Relaxed structures: Au2Ag

One point defect at a time was put into Au2Ag: Au-on-Ag antisite; Au vacancy (site 2 of 2); Ag-on-Au antisite (site 2 of 2). The perfect cell has 24 atoms. Its lattice was held, and the atoms relaxed.

A neutral Au-on-Ag antisite in Au2Ag (Pnma), 24-atom cell, relaxed in r2SCAN:
24
Lattice="-5.8656 4.0472 0 5.8656 4.0472 0 0 -4.0472 -8.8094" pbc="T T T"
Au -3.662 -1.01 -8.067
Ag -0.731 -1.011 -8.083
Au 2.204 -1.013 -8.067
Ag -0.731 3.035 -8.083
Au -5.131 1.012 -6.62
Au -2.187 1.012 -6.604
Au 0.753 1.012 -6.62
Au 3.677 1.012 -6.6
Au -0.723 -1.013 -5.15
Ag -3.665 3.035 -5.133
Au -0.723 3.036 -5.15
Ag 2.2 3.036 -5.133
Au -2.202 1.012 -3.685
Au 0.736 1.012 -3.662
Ag 3.666 1.012 -3.677
Au 0.716 5.059 -3.661
Au -3.678 3.036 -2.212
Au -0.744 3.037 -2.184
Au 2.187 3.035 -2.212
Au 5.122 3.034 -2.184
Ag 0.738 1.012 -0.73
Au -2.208 5.059 -0.736
Ag 0.727 5.059 -0.727
Au 3.658 5.059 -0.735

A neutral Au-on-Ag antisite in Au2Ag (Pnma), 24-atom cell, relaxed in PBEsol:
24
Lattice="-5.7972 4.0037 0 5.7972 4.0037 0 0 -4.0037 -8.7141" pbc="T T T"
Au -3.62 -1 -7.981
Ag -0.722 -1.001 -7.995
Au 2.178 -1.002 -7.981
Ag -0.722 3.003 -7.995
Au -5.07 1.001 -6.546
Au -2.164 1.001 -6.533
Au 0.74 1.001 -6.546
Au 3.632 1.001 -6.531
Au -0.716 -1.003 -5.092
Ag -3.622 3.004 -5.078
Au -0.716 3.004 -5.092
Ag 2.175 3.002 -5.078
Au -2.176 1.001 -3.643
Au 0.725 1.001 -3.624
Ag 3.623 1.001 -3.638
Au 0.712 5.005 -3.624
Au -3.633 3.004 -2.186
Au -0.733 3.005 -2.163
Au 2.164 3.001 -2.186
Au 5.064 3 -2.163
Ag 0.728 1.001 -0.72
Au -2.181 5.005 -0.727
Ag 0.719 5.005 -0.719
Au 3.616 5.005 -0.727

A neutral Au vacancy (site 2 of 2) in Au2Ag (Pnma), 24-atom cell, relaxed in r2SCAN:
23
Lattice="-5.8656 4.0472 0 5.8656 4.0472 0 0 -4.0472 -8.8094" pbc="T T T"
Au -3.682 -0.987 -8.06
Au 2.184 -1.036 -8.06
Ag -0.793 -0.938 -8.024
Ag -0.793 2.962 -8.024
Au -5.11 1.012 -6.641
Au 0.736 1.012 -6.593
Au 3.682 1.012 -6.597
Au -0.704 -0.994 -5.155
Ag -3.606 2.976 -5.186
Au -0.704 3.017 -5.155
Ag 2.259 3.095 -5.186
Ag -2.163 1.012 -3.71
Au 0.733 1.012 -3.669
Ag 3.68 1.012 -3.714
Au 0.777 5.059 -3.664
Au -3.667 3.037 -2.231
Au -0.756 3.046 -2.176
Au 2.199 3.033 -2.231
Au 5.109 3.025 -2.176
Ag 0.704 1.012 -0.721
Au -2.244 5.059 -0.712
Ag 0.703 5.059 -0.722
Au 3.646 5.059 -0.711

A neutral Au vacancy (site 2 of 2) in Au2Ag (Pnma), 24-atom cell, relaxed in PBEsol:
23
Lattice="-5.7972 4.0037 0 5.7972 4.0037 0 0 -4.0037 -8.7141" pbc="T T T"
Au -3.633 -0.975 -7.972
Au 2.164 -1.026 -7.972
Ag -0.774 -0.937 -7.944
Ag -0.774 2.939 -7.944
Au -5.056 1.001 -6.563
Au 0.727 1.001 -6.524
Au 3.635 1.001 -6.528
Au -0.702 -0.982 -5.1
Ag -3.574 2.95 -5.124
Au -0.702 2.984 -5.1
Ag 2.223 3.056 -5.124
Ag -2.145 1.001 -3.668
Ag 3.633 1.001 -3.67
Au 0.725 1.001 -3.631
Au 0.757 5.005 -3.626
Au -3.623 3.003 -2.2
Au -0.743 3.011 -2.159
Au 2.175 3.002 -2.2
Au 5.054 2.995 -2.159
Ag 0.7 1.001 -0.714
Au -2.211 5.005 -0.705
Ag 0.7 5.005 -0.714
Au 3.607 5.005 -0.704

A neutral Ag-on-Au antisite (site 2 of 2) in Au2Ag (Pnma), 24-atom cell, relaxed in r2SCAN:
24
Lattice="-5.8656 4.0472 0 5.8656 4.0472 0 0 -4.0472 -8.8094" pbc="T T T"
Au -3.66 -1.014 -8.065
Ag -0.735 -1.014 -8.079
Au 2.206 -1.01 -8.065
Ag -0.735 3.038 -8.079
Au -5.108 1.012 -6.618
Ag -2.187 1.012 -6.603
Au 0.734 1.012 -6.618
Au 3.679 1.012 -6.592
Au -0.726 -1.01 -5.149
Ag -3.661 3.036 -5.135
Au -0.726 3.034 -5.149
Ag 2.205 3.035 -5.135
Ag -2.198 1.012 -3.681
Au 0.719 1.012 -3.665
Ag 3.668 1.012 -3.68
Au 0.741 5.059 -3.663
Au -3.677 3.038 -2.215
Au -0.747 3.038 -2.19
Au 2.188 3.033 -2.215
Au 5.119 3.033 -2.19
Ag 0.734 1.012 -0.726
Au -2.21 5.059 -0.732
Ag 0.721 5.059 -0.727
Au 3.655 5.059 -0.741

A neutral Ag-on-Au antisite (site 2 of 2) in Au2Ag (Pnma), 24-atom cell, relaxed in PBEsol:
24
Lattice="-5.7972 4.0037 0 5.7972 4.0037 0 0 -4.0037 -8.7141" pbc="T T T"
Au -3.618 -1.001 -7.98
Ag -0.726 -1.001 -7.992
Au 2.179 -1.001 -7.98
Ag -0.726 3.003 -7.992
Au -5.055 1.001 -6.545
Ag -2.163 1.001 -6.531
Au 0.728 1.001 -6.544
Au 3.634 1.001 -6.524
Au -0.716 -0.999 -5.092
Ag -3.618 3.002 -5.08
Au -0.716 3.001 -5.092
Ag 2.179 3.004 -5.08
Ag -2.173 1.001 -3.642
Au 0.714 1.001 -3.626
Ag 3.624 1.001 -3.642
Au 0.729 5.005 -3.624
Au -3.632 3.004 -2.189
Au -0.737 3.005 -2.168
Au 2.165 3.001 -2.189
Au 5.061 3.001 -2.168
Ag 0.724 1.001 -0.718
Au -2.184 5.005 -0.725
Ag 0.715 5.005 -0.719
Au 3.613 5.005 -0.731
